Relaxed structures: FeNbF6

One point defect at a time was put into FeNbF6: F vacancy; Nb vacancy. The perfect cell has 32 atoms. Its lattice was held, and the atoms relaxed.

A neutral F vacancy in FeNbF6 (Fm-3m), 32-atom cell, spin-polarized, relaxed in r2SCAN:
{"group": "P4mm", "cell": {"a": 7.994, "c": 7.994}, "sites": [["F", "1a", 0, 0, 0.2571], ["F", "1a", 0, 0, 0.7534], ["F", "1b", 0.5, 0.5, 0.681], ["F", "2c", 0, 0.5, 0.2521], ["F", "2c", 0, 0.5, 0.7547], ["F", "4e", 0, 0.2489, 0.5058], ["F", "4e", 0, 0.2569, 0.0035], ["F", "4f", 0.2516, 0.5, 0.4591], ["F", "4f", 0.2541, 0.5, 0.0261], ["Fe", "1a", 0, 0, 0.0052], ["Fe", "1b", 0.5, 0.5, 0.0956], ["Fe", "2c", 0, 0.5, 0.5027], ["Nb", "1a", 0, 0, 0.5057], ["Nb", "1b", 0.5, 0.5, 0.4374], ["Nb", "2c", 0, 0.5, 0.0069]]}

A neutral F vacancy in FeNbF6 (Fm-3m), 32-atom cell, spin-polarized, relaxed in PBEsol:
{"group": "P4mm", "cell": {"a": 7.988, "c": 7.988}, "sites": [["F", "1a", 0, 0, 0.2603], ["F", "1a", 0, 0, 0.7521], ["F", "1b", 0.5, 0.5, 0.6706], ["F", "2c", 0, 0.5, 0.2501], ["F", "2c", 0, 0.5, 0.7599], ["F", "4e", 0, 0.2467, 0.5076], ["F", "4e", 0, 0.2547, 0.0036], ["F", "4f", 0.2489, 0.5, 0.0335], ["F", "4f", 0.2539, 0.5, 0.4507], ["Fe", "1a", 0, 0, 0.0056], ["Fe", "1b", 0.5, 0.5, 0.1027], ["Fe", "2c", 0, 0.5, 0.502], ["Nb", "1a", 0, 0, 0.5065], ["Nb", "1b", 0.5, 0.5, 0.4276], ["Nb", "2c", 0, 0.5, 0.0077]]}

A neutral F vacancy in FeNbF6 (Fm-3m), 32-atom cell, spin-polarized, relaxed in r2SCAN+rVV10:
{"group": "P4mm", "cell": {"a": 7.975, "c": 7.975}, "sites": [["F", "1a", 0, 0, 0.2567], ["F", "1a", 0, 0, 0.7538], ["F", "1b", 0.5, 0.5, 0.6816], ["F", "2c", 0, 0.5, 0.2524], ["F", "2c", 0, 0.5, 0.7544], ["F", "4e", 0, 0.2492, 0.5058], ["F", "4e", 0, 0.2564, 0.0035], ["F", "4f", 0.2513, 0.5, 0.4593], ["F", "4f", 0.2545, 0.5, 0.0258], ["Fe", "1a", 0, 0, 0.0052], ["Fe", "1b", 0.5, 0.5, 0.0958], ["Fe", "2c", 0, 0.5, 0.5028], ["Nb", "1a", 0, 0, 0.5056], ["Nb", "1b", 0.5, 0.5, 0.4371], ["Nb", "2c", 0, 0.5, 0.0069]]}
